Relaxed structures: SrCaO2

In SrCaO2, every Ca atom was replaced by Mg or Ba. Each began in the structure of SrCaO2, and the atoms and the lattice relaxed within its symmetry.

SrCaO2 (I41/amd), relaxed in SOGGA11 (VASP):
{"group": "I4_1/amd", "origin": 2, "cell": {"a": 5.094, "c": 10.112}, "sites": [["Ca", "4a", 0, 0.25, 0.875], ["O", "8e", 0, 0.25, 0.115], ["Sr", "4b", 0, 0.25, 0.375]]}

SrCaO2 (I41/amd), relaxed in optB88-vdW (SIESTA):
{"group": "I4_1/amd", "origin": 2, "cell": {"a": 5.019, "c": 9.961}, "sites": [["Ca", "4a", 0, 0.25, 0.875], ["O", "8e", 0, 0.25, 0.1152], ["Sr", "4b", 0, 0.25, 0.375]]}

SrMgO2 (I41/amd), unstable to distortion according to a learned potential, relaxed in r2SCAN (VASP):
{"group": "I4_1/amd", "origin": 2, "cell": {"a": 4.884, "c": 9.109}, "sites": [["Mg", "4a", 0, 0.25, 0.875], ["O", "8e", 0, 0.25, 0.0967], ["Sr", "4b", 0, 0.25, 0.375]]}

SrMgO2 (I41/amd), unstable to distortion according to a learned potential, relaxed in PBEsol (VASP):
{"group": "I4_1/amd", "origin": 2, "cell": {"a": 4.863, "c": 9.101}, "sites": [["Mg", "4a", 0, 0.25, 0.875], ["O", "8e", 0, 0.25, 0.098], ["Sr", "4b", 0, 0.25, 0.375]]}

SrMgO2 (I41/amd), unstable to distortion according to a learned potential, relaxed in SOGGA11 (VASP):
{"group": "I4_1/amd", "origin": 2, "cell": {"a": 4.955, "c": 9.206}, "sites": [["Mg", "4a", 0, 0.25, 0.875], ["O", "8e", 0, 0.25, 0.0962], ["Sr", "4b", 0, 0.25, 0.375]]}

SrBaO2 (I41/amd), relaxed in r2SCAN (VASP):
{"group": "I4_1/amd", "origin": 2, "cell": {"a": 5.362, "c": 10.731}, "sites": [["Ba", "4a", 0, 0.25, 0.875], ["O", "8e", 0, 0.25, 0.1366], ["Sr", "4b", 0, 0.25, 0.375]]}

SrBaO2 (I41/amd), relaxed in PBEsol (VASP):
{"group": "I4_1/amd", "origin": 2, "cell": {"a": 5.318, "c": 10.641}, "sites": [["Ba", "4a", 0, 0.25, 0.875], ["O", "8e", 0, 0.25, 0.1361], ["Sr", "4b", 0, 0.25, 0.375]]}

SrBaO2 (I41/amd), relaxed in SOGGA11 (VASP):
{"group": "I4_1/amd", "origin": 2, "cell": {"a": 5.416, "c": 10.886}, "sites": [["Ba", "4a", 0, 0.25, 0.875], ["O", "8e", 0, 0.25, 0.1352], ["Sr", "4b", 0, 0.25, 0.375]]}

SrBaO2 (I41/amd), relaxed in optB88-vdW (SIESTA):
{"group": "I4_1/amd", "origin": 2, "cell": {"a": 5.386, "c": 10.754}, "sites": [["Ba", "4a", 0, 0.25, 0.875], ["O", "8e", 0, 0.25, 0.1365], ["Sr", "4b", 0, 0.25, 0.375]]}
